Relaxed structures: Zn3SSe2

Films of Zn3SSe2 with (11-20) faces were cut to different thicknesses. Each has the bulk's composition, and bare surfaces. Indices refer to the conventional cell of the ordered crystal (P3m1). On the cubic axes of the simpler crystal in which S and Se aren't told apart, (11-20) is of the type {110}. The in-plane lattice was held at the bulk's, and all atoms relaxed.

Zn3SSe2 (P3m1), relaxed in PBE (VASP):
{"group": "P3m1", "cell": {"a": 3.988, "c": 9.775}, "sites": [["S", "1a", 0, 0, 0.9176], ["Se", "1b", "1/3", "2/3", 0.2449], ["Se", "1c", "2/3", "1/3", 0.587], ["Zn", "1a", 0, 0, 0.6764], ["Zn", "1b", "1/3", "2/3", 0.9906], ["Zn", "1c", "2/3", "1/3", 0.3336]]}

The (11-20) surface of Zn3SSe2 (P3m1), 4.0 Å film, relaxed in PBE (VASP):
12
Lattice="9.7754 0 0 0 6.9066 0 0 0 14.9937" pbc="T T F"
Se 4.177 0.944 6.257
Se 7.466 3.316 6.262
S 0.94 5.587 6.484
Zn 6.401 1.323 7.156
Zn 9.686 3.655 7.178
Zn 3.1 5.895 7.207
Zn 9.686 0.202 7.816
Zn 3.1 2.442 7.787
Zn 6.401 4.776 7.838
S 0.94 2.134 8.509
Se 4.177 4.397 8.737
Se 7.466 6.769 8.731

The (11-20) surface of Zn3SSe2 (P3m1), 6.0 Å film, relaxed in PBE (VASP):
18
Lattice="9.7754 0 0 0 6.9066 0 0 0 16.9875" pbc="T T F"
Se 4.031 1.148 6.302
Se 7.401 3.45 6.306
S 0.841 5.689 6.485
Zn 6.367 1.347 6.868
Zn 3.073 5.93 6.892
Zn 9.717 3.633 6.954
Zn 3.304 2.106 8.494
S 0.906 2.159 8.494
Zn 6.681 4.405 8.494
Se 4.171 4.451 8.494
Zn 0.173 6.762 8.494
Se 7.442 6.786 8.494
Zn 9.717 3.633 10.033
Zn 6.367 1.347 10.12
Zn 3.073 5.93 10.095
S 0.841 5.689 10.502
Se 4.031 1.148 10.685
Se 7.401 3.45 10.682

The (11-20) surface of Zn3SSe2 (P3m1), 8.0 Å film, relaxed in PBE (VASP):
24
Lattice="9.7754 0 0 0 6.9066 0 0 0 18.9812" pbc="T T F"
Se 4.043 1.137 6.24
Se 7.408 3.443 6.251
S 0.833 5.697 6.495
Zn 6.348 1.386 6.94
Zn 3.049 5.977 6.974
Zn 9.676 3.673 7.06
Zn 3.251 2.178 8.321
Zn 6.601 4.489 8.316
Zn 0.135 6.836 8.399
Se 7.419 6.827 8.547
S 0.881 2.207 8.558
Se 4.119 4.496 8.554
Se 4.119 1.043 10.428
Se 7.419 3.374 10.434
S 0.881 5.66 10.423
Zn 0.135 3.383 10.582
Zn 6.601 1.036 10.665
Zn 3.251 5.632 10.661
Zn 9.676 0.219 11.921
Zn 3.049 2.523 12.007
Zn 6.348 4.84 12.042
S 0.833 2.244 12.486
Se 4.043 4.59 12.741
Se 7.408 6.897 12.731
